Relaxed structures: AlGa3TeSeS2

The Al and Ga atoms of AlGa3TeSeS2 were arranged in different patterns on the sites that they share. All patterns used one cell of 16 atoms with 8 of these sites, and the atoms and the lattice relaxed.

AlGa3TeSeS2 (P1), relaxed in HSE06+D3 (VASP):
16
Lattice="-0.7837 -3.7528 6.4306 0.7804 -3.7529 -6.431 8.3055 1.8799 -0.0215" pbc="T T T"
Ga 7.455 -3.748 -3.38
Ga 1.589 -1.877 -3.12
S 6.308 -1.872 -2.438
Te 2.793 -3.754 -1.816
Al 6.921 -5.625 -0.19
Al 6.922 -1.872 -0.19
Ga 1.086 -3.754 0.179
Ga 1.088 -0.001 0.18
S 5.893 -3.748 0.768
S 5.894 0.005 0.768
Se 2.171 -5.63 1.331
Se 2.173 -1.878 1.331
Ga 6.673 -3.748 3.05
Ga 0.807 -1.877 3.311
S 5.526 -1.872 3.992
Te 2.011 -3.754 4.615

AlGa3TeSeS2 (started in P1), relaxed in rev-vdW-DF2 (VASP) (doubtful: it relaxed to a cell whose proportions differ from the given one's by over 8%):
{"group": "Cm", "cell": {"a": 16.201, "b": 3.782, "c": 6.524, "beta": 97.29}, "sites": [["Al", "2a", 0.0876, 0, 0.0276], ["Ga", "2a", 0.0768, 0.5, 0.5228], ["Ga", "2a", 0.4244, 0, 0.4845], ["Ga", "2a", 0.4323, 0.5, 0.9709], ["S", "2a", 0.1427, 0, 0.3783], ["S", "2a", 0.1446, 0.5, 0.8794], ["Se", "2a", 0.3539, 0, 0.7914], ["Te", "2a", 0.3398, 0.5, 0.279]]}

AlGa3TeSeS2 (P1), relaxed in r2SCAN+D3(BJ) (VASP):
16
Lattice="-0.7803 -3.7521 6.4257 0.7785 -3.7524 -6.4261 8.1232 1.8781 -0.0402" pbc="T T T"
Ga 7.291 -3.748 -3.395
Ga 1.585 -1.877 -3.122
S 6.139 -1.873 -2.457
Te 2.78 -3.753 -1.816
Al 6.738 -5.626 -0.207
Al 6.739 -1.874 -0.206
Ga 1.072 -3.754 0.181
Ga 1.073 -0.001 0.181
S 5.717 -3.75 0.754
S 5.717 0.002 0.754
Se 2.169 -5.63 1.327
Se 2.17 -1.878 1.327
Ga 6.511 -3.748 3.031
Ga 0.805 -1.876 3.304
S 5.359 -1.873 3.969
Te 2.001 -3.753 4.61

AlGa3TeSeS2 (P1), P1 order with 50% unlike pairs, relaxed in HSE06+D3 (VASP):
16
Lattice="-0.811 -3.7519 6.4336 0.8069 -3.7496 -6.4328 8.3134 1.8797 -0.0533" pbc="T T T"
Al 7.298 -3.752 -3.455
Ga 1.549 -1.878 -3.088
S 6.315 -1.873 -2.484
Te 2.801 -3.771 -1.846
Ga 7.085 -5.611 -0.192
Ga 7.019 -1.879 -0.192
Ga 1.145 -3.741 0.156
Al 1.254 -0.011 0.204
S 5.885 -3.747 0.732
S 5.885 0.007 0.735
Se 2.153 -5.615 1.367
Se 2.16 -1.89 1.382
Ga 6.621 -3.738 2.983
Ga 0.652 -1.875 3.321
S 5.502 -1.867 3.953
Te 2.008 -3.735 4.576

AlGa3TeSeS2 (P1), P1 order with 50% unlike pairs, relaxed in rev-vdW-DF2 (VASP) (doubtful: it relaxed to a cell whose proportions differ from the given one's by over 8%):
16
Lattice="-0.8126 -3.7814 6.4837 0.8122 -3.7781 -6.4818 8.1081 1.8903 -0.084" pbc="T T T"
Al 7.078 -3.785 -3.514
Ga 1.554 -1.893 -3.111
S 6.091 -1.893 -2.534
Te 2.824 -3.803 -1.866
Ga 6.897 -5.656 -0.213
Ga 6.813 -1.901 -0.216
Ga 1.15 -3.767 0.152
Al 1.275 -0.012 0.21
S 5.649 -3.784 0.708
S 5.651 0.003 0.711
Se 2.186 -5.653 1.38
Se 2.19 -1.907 1.398
Ga 6.421 -3.772 2.973
Ga 0.633 -1.888 3.342
S 5.28 -1.886 3.954
Te 2.024 -3.757 4.603

AlGa3TeSeS2 (P1), P1 order with 50% unlike pairs, relaxed in r2SCAN+D3(BJ) (VASP):
16
Lattice="-0.8032 -3.752 6.4315 0.8013 -3.7503 -6.4307 8.1365 1.8776 -0.0668" pbc="T T T"
Al 7.119 -3.754 -3.469
Ga 1.538 -1.877 -3.088
S 6.149 -1.874 -2.493
Te 2.786 -3.772 -1.852
Ga 6.927 -5.614 -0.199
Ga 6.849 -1.882 -0.198
Ga 1.135 -3.742 0.153
Al 1.258 -0.012 0.207
S 5.714 -3.752 0.723
S 5.712 0.005 0.723
Se 2.15 -5.612 1.364
Se 2.159 -1.895 1.377
Ga 6.463 -3.739 2.971
Ga 0.641 -1.875 3.312
S 5.342 -1.87 3.942
Te 2.002 -3.732 4.566

AlGa3TeSeS2 (P1), P1 order with 0% unlike pairs, relaxed in HSE06+D3 (VASP):
16
Lattice="-0.8047 -3.7496 6.4286 0.8008 -3.7501 -6.4294 8.3189 1.8791 -0.0448" pbc="T T T"
Ga 7.435 -3.746 -3.422
Al 1.569 -1.876 -3.124
S 6.307 -1.867 -2.472
Te 2.82 -3.747 -1.829
Ga 7.025 -5.62 -0.196
Ga 7.03 -1.869 -0.194
Ga 1.147 -3.752 0.167
Ga 1.147 0.003 0.169
S 5.88 -3.744 0.744
S 5.901 0.005 0.746
Se 2.17 -5.626 1.357
Se 2.144 -1.876 1.362
Al 6.544 -3.745 2.994
Ga 0.748 -1.875 3.34
S 5.503 -1.873 3.956
Te 2.016 -3.756 4.601

AlGa3TeSeS2 (P1), P1 order with 0% unlike pairs, relaxed in rev-vdW-DF2 (VASP) (doubtful: it relaxed to a cell whose proportions differ from the given one's by over 8%):
16
Lattice="-0.8043 -3.7789 6.4776 0.8033 -3.7797 -6.4782 8.1234 1.8907 -0.0708" pbc="T T T"
Ga 7.247 -3.78 -3.474
Al 1.567 -1.891 -3.156
S 6.093 -1.885 -2.517
Te 2.842 -3.774 -1.847
Ga 6.83 -5.668 -0.216
Ga 6.834 -1.887 -0.214
Ga 1.153 -3.782 0.166
Ga 1.15 0.004 0.168
S 5.654 -3.777 0.729
S 5.674 0.001 0.73
Se 2.204 -5.669 1.367
Se 2.174 -1.889 1.372
Al 6.343 -3.777 2.991
Ga 0.752 -1.89 3.366
S 5.287 -1.892 3.959
Te 2.039 -3.787 4.633

AlGa3TeSeS2 (P1), P1 order with 0% unlike pairs, relaxed in r2SCAN+D3(BJ) (VASP):
16
Lattice="-0.799 -3.7497 6.4255 0.7983 -3.7503 -6.426 8.1581 1.8757 -0.0595" pbc="T T T"
Ga 7.29 -3.75 -3.431
Al 1.562 -1.876 -3.129
S 6.154 -1.873 -2.484
Te 2.813 -3.747 -1.829
Ga 6.875 -5.622 -0.208
Ga 6.879 -1.874 -0.206
Ga 1.14 -3.754 0.164
Ga 1.138 0.003 0.167
S 5.723 -3.747 0.73
S 5.748 0.001 0.737
Se 2.171 -5.625 1.35
Se 2.136 -1.876 1.359
Al 6.388 -3.748 2.979
Ga 0.746 -1.876 3.341
S 5.353 -1.874 3.94
Te 2.014 -3.756 4.599
